Relaxed structures: Mg3Zn5O8

In Mg3Zn5O8, one Zn atom in 10 (site 4 of 4) was replaced by Al or Ag. All runs used one cell of 32 atoms, in which the atoms and the lattice relaxed.

Mg3Zn5O8 (Cm), relaxed in r2SCAN:
{"group": "Cm", "cell": {"a": 10.318, "b": 6.504, "c": 5.632, "beta": 90.0}, "sites": [["Mg", "2a", 0.2464, 0, 0.6646], ["Mg", "4b", 0.2482, 0.2507, 0.1674], ["O", "2a", 0.1919, 0.5, 0.3333], ["O", "2a", 0.1925, 0, 0.3314], ["O", "2a", 0.438, 0, 0.6667], ["O", "2a", 0.4425, 0.5, 0.6665], ["O", "4b", 0.1919, 0.2494, 0.8343], ["O", "4b", 0.44, 0.2496, 0.1667], ["Zn", "2a", 0.0001, 0.5, 0.3355], ["Zn", "2a", 0.0008, 0, 0.3313], ["Zn", "2a", 0.2489, 0.5, 0.6674], ["Zn", "4b", 0.5, 0.2478, 0.8332]]}

Mg3Zn5O8 (Cm), relaxed in PBE:
{"group": "Cm", "cell": {"a": 10.471, "b": 6.582, "c": 5.699, "beta": 90.0}, "sites": [["Mg", "2a", 0.2465, 0, 0.6644], ["Mg", "4b", 0.2483, 0.2506, 0.1676], ["O", "2a", 0.1917, 0.5, 0.3326], ["O", "2a", 0.1927, 0, 0.3313], ["O", "2a", 0.4375, 0, 0.6668], ["O", "2a", 0.4422, 0.5, 0.6663], ["O", "4b", 0.1919, 0.2489, 0.8347], ["O", "4b", 0.4395, 0.2496, 0.1668], ["Zn", "2a", 0.0004, 0.5, 0.3355], ["Zn", "2a", 0.0014, 0, 0.3311], ["Zn", "2a", 0.2489, 0.5, 0.6674], ["Zn", "4b", 0.0003, 0.2522, 0.8333]]}

Mg3Zn5O8 (Cm), relaxed in r2SCAN+D3(BJ):
{"group": "Cm", "cell": {"a": 10.271, "b": 6.483, "c": 5.613, "beta": 90.0}, "sites": [["Mg", "2a", 0.2462, 0, 0.6646], ["Mg", "4b", 0.2481, 0.2506, 0.1674], ["O", "2a", 0.192, 0.5, 0.3332], ["O", "2a", 0.1927, 0, 0.3313], ["O", "2a", 0.4379, 0, 0.6667], ["O", "2a", 0.4428, 0.5, 0.6665], ["O", "4b", 0.192, 0.2494, 0.8344], ["O", "4b", 0.4401, 0.2496, 0.1667], ["Zn", "2a", 0.0007, 0, 0.3313], ["Zn", "2a", 0.249, 0.5, 0.6674], ["Zn", "2a", 0.5, 0, 0.3355], ["Zn", "4b", 0.4999, 0.2477, 0.8332]]}

Al substituting for Zn (site 4 of 4) in Mg3Zn5O8 (Cm), 1 in 10, relaxed in r2SCAN:
32
Lattice="-0.001 -6.5032 -0.001 -5.1689 -3.2532 -5.6272 5.1681 3.2515 -5.6254" pbc="T T T"
O -0.572 -4.876 -10.491
O -0.632 -1.63 -10.322
Zn -0.001 -3.238 -9.357
Zn 0.015 -0.016 -9.387
Zn -2.59 -6.487 -7.502
O -0.61 -6.504 -7.514
Mg -2.636 -3.254 -7.51
O -0.666 -3.248 -7.504
Zn 2.568 -3.245 -7.502
Mg 2.552 -0.012 -7.516
O -3.374 -8.138 -6.554
O -3.204 -4.874 -6.556
Zn 0.014 -4.862 -6.572
O 2.016 -4.885 -6.576
Zn 0.006 -1.639 -6.555
O 1.987 -1.621 -6.555
Mg -2.62 -8.123 -4.683
Mg -2.59 -4.885 -4.687
O -0.613 -4.876 -4.686
Mg 2.561 -4.875 -4.688
O -0.647 -1.63 -4.66
Mg 2.575 -1.632 -4.688
O -3.189 -6.503 -3.755
O -3.172 -3.253 -3.764
Zn 0.011 -3.257 -3.75
O 1.99 -3.249 -3.751
Zn 0.019 0.002 -3.771
O 2.002 -0.008 -3.76
O -0.532 -6.362 -1.792
O -0.592 -3.398 -1.784
Al -0.001 -4.869 -0.939
Zn -0.003 -1.637 -0.927

Al substituting for Zn (site 4 of 4) in Mg3Zn5O8 (Cm), 1 in 10, relaxed in PBE:
32
Lattice="-0.0002 -6.5789 -0.0011 -5.2426 -3.2906 -5.6934 5.2423 3.2887 -5.6921" pbc="T T T"
O -0.583 -4.934 -10.62
O -0.647 -1.649 -10.441
Zn 0.004 -3.273 -9.467
Zn 0.024 -0.019 -9.499
Zn -2.631 -6.559 -7.595
O -0.625 -6.58 -7.606
Mg -2.675 -3.291 -7.601
O -0.683 -3.287 -7.594
Zn 2.605 -3.281 -7.588
Mg 2.594 -0.012 -7.604
Zn 0.017 -4.919 -6.652
O 2.045 -4.945 -6.653
O -3.426 -8.238 -6.628
O -3.245 -4.927 -6.63
Zn 0.006 -1.658 -6.633
O 2.013 -1.635 -6.631
Mg -2.659 -8.218 -4.736
Mg -2.623 -4.941 -4.739
O -0.626 -4.934 -4.743
Mg 2.599 -4.932 -4.745
Mg 2.616 -1.651 -4.746
O -0.663 -1.648 -4.714
O -3.234 -6.578 -3.801
O -3.212 -3.292 -3.806
Zn 0.014 -3.297 -3.798
O 2.018 -3.286 -3.802
Zn 0.027 0.002 -3.819
O 2.034 -0.009 -3.806
O -0.538 -6.435 -1.812
O -0.602 -3.441 -1.802
Al 0.002 -4.926 -0.95
Zn 0.007 -1.656 -0.928

Al substituting for Zn (site 4 of 4) in Mg3Zn5O8 (Cm), 1 in 10, relaxed in r2SCAN+D3(BJ):
32
Lattice="-0.001 -6.4818 -0.001 -5.1466 -3.2426 -5.6085 5.1455 3.2409 -5.6064" pbc="T T T"
O -0.57 -4.86 -10.454
O -0.629 -1.625 -10.288
Zn 0.013 -0.015 -9.356
Zn -0.004 -3.228 -9.326
Zn -2.578 -6.467 -7.475
O -0.604 -6.483 -7.488
Mg -2.626 -3.243 -7.484
O -0.664 -3.237 -7.478
Zn 2.558 -3.235 -7.479
Mg 2.539 -0.012 -7.492
O 2.01 -4.869 -6.554
O -3.358 -8.111 -6.532
O -3.19 -4.857 -6.535
Zn 0.014 -4.846 -6.549
Zn 0.007 -1.634 -6.532
O 1.982 -1.616 -6.533
Mg -2.609 -8.097 -4.669
Mg -2.581 -4.868 -4.672
O -0.611 -4.86 -4.67
Mg 2.549 -4.859 -4.672
Mg 2.563 -1.627 -4.671
O -0.643 -1.624 -4.645
O -3.157 -3.242 -3.753
Zn 0.017 0.002 -3.758
O -3.175 -6.482 -3.744
Zn 0.009 -3.246 -3.736
O 1.982 -3.239 -3.737
O 1.994 -0.008 -3.746
O -0.529 -6.342 -1.788
O -0.591 -3.386 -1.78
Al -0.002 -4.852 -0.936
Zn -0.007 -1.632 -0.927

Ag substituting for Zn (site 4 of 4) in Mg3Zn5O8 (Cm), 1 in 10, spin-polarized, relaxed in r2SCAN:
32
Lattice="0.0103 -6.5323 0.0209 -5.2002 -3.2399 -5.6275 5.2247 3.276 -5.6709" pbc="T T T"
O -0.594 -1.623 -10.347
O -0.734 -4.887 -10.14
Zn 0.039 -3.256 -9.394
Zn 0.03 0.021 -9.421
Mg 2.534 0.043 -7.561
Zn -2.543 -6.496 -7.524
O -0.536 -6.502 -7.505
Mg -2.557 -3.266 -7.546
O -0.576 -3.264 -7.522
Zn 2.562 -3.251 -7.519
O -2.924 -8.149 -6.574
O -3.192 -4.871 -6.579
Zn 0.025 -4.866 -6.552
Zn -0.006 -1.622 -6.601
O 2.002 -1.603 -6.602
O 2 -4.872 -6.548
Mg -2.624 -4.89 -4.688
O -0.636 -4.883 -4.68
Mg 2.621 -4.888 -4.682
Mg -2.545 -1.622 -4.683
O -0.556 -1.608 -4.708
Mg 2.517 -1.63 -4.697
O -3.203 -6.53 -3.757
Zn 0.031 -6.502 -3.762
Zn 0.017 -3.253 -3.754
O 1.99 -3.274 -3.756
O -3.218 -3.245 -3.788
O 1.99 0.026 -3.772
O -0.741 -3.074 -1.98
O -0.661 -6.633 -1.91
Ag 0.043 -4.869 -0.902
Zn 0.029 -1.653 -0.923

Ag substituting for Zn (site 4 of 4) in Mg3Zn5O8 (Cm), 1 in 10, spin-polarized, relaxed in PBE:
32
Lattice="0.0058 -6.6129 0.0039 -5.2803 -3.2985 -5.7002 5.3021 3.3052 -5.7241" pbc="T T T"
O -0.616 -1.653 -10.465
O -0.749 -4.954 -10.273
Zn 0.037 -3.305 -9.506
Zn 0.036 0.007 -9.531
Zn -2.593 -6.596 -7.621
O -0.554 -6.598 -7.611
Mg -2.605 -3.323 -7.642
O -0.602 -3.32 -7.613
Zn 2.606 -3.314 -7.615
Mg 2.573 0.02 -7.64
O -2.979 -8.273 -6.668
O -3.243 -4.947 -6.663
Zn -0.005 -1.665 -6.679
O 2.027 -1.645 -6.678
O 2.023 -4.961 -6.634
Zn 0.025 -4.943 -6.639
Mg -2.663 -4.959 -4.753
Mg 2.556 -1.657 -4.754
O -0.577 -1.65 -4.765
O -0.652 -4.954 -4.745
Mg 2.651 -4.955 -4.747
Mg -2.588 -1.647 -4.74
O -3.261 -6.618 -3.824
O -3.262 -3.295 -3.835
Zn 0.015 -3.309 -3.797
O 2.015 -3.321 -3.809
Zn 0.025 0.013 -3.825
O 2.023 0.015 -3.819
O -0.687 -6.747 -1.97
O -0.746 -3.146 -1.985
Ag 0.051 -4.936 -0.916
Zn 0.029 -1.67 -0.939

Ag substituting for Zn (site 4 of 4) in Mg3Zn5O8 (Cm), 1 in 10, spin-polarized, relaxed in r2SCAN+D3(BJ):
32
Lattice="0.0118 -6.5089 0.0236 -5.1763 -3.2247 -5.6068 5.202 3.2655 -5.6541" pbc="T T T"
O -0.589 -1.617 -10.312
O -0.733 -4.869 -10.106
Zn 0.041 -3.244 -9.363
Zn 0.03 0.023 -9.391
Zn -2.528 -6.469 -7.498
O -0.529 -6.476 -7.478
Mg -2.545 -3.253 -7.521
O -0.573 -3.25 -7.497
Zn 2.555 -3.235 -7.492
Mg 2.519 0.046 -7.537
O -3.175 -4.851 -6.555
Zn -0.007 -1.615 -6.578
O 1.994 -1.594 -6.581
O -2.908 -8.118 -6.547
O 1.995 -4.851 -6.524
Zn 0.026 -4.846 -6.527
Mg -2.612 -4.872 -4.67
O -0.633 -4.865 -4.663
Mg 2.613 -4.871 -4.664
Mg -2.53 -1.616 -4.665
O -0.551 -1.599 -4.691
Mg 2.503 -1.623 -4.682
O -3.203 -3.232 -3.775
O 1.983 0.027 -3.759
O -3.184 -6.506 -3.741
Zn 0.031 -6.475 -3.744
O 1.984 -3.263 -3.743
Zn 0.017 -3.242 -3.741
O -0.743 -3.057 -1.975
O -0.651 -6.599 -1.894
Ag 0.049 -4.837 -0.894
Zn 0.028 -1.645 -0.919
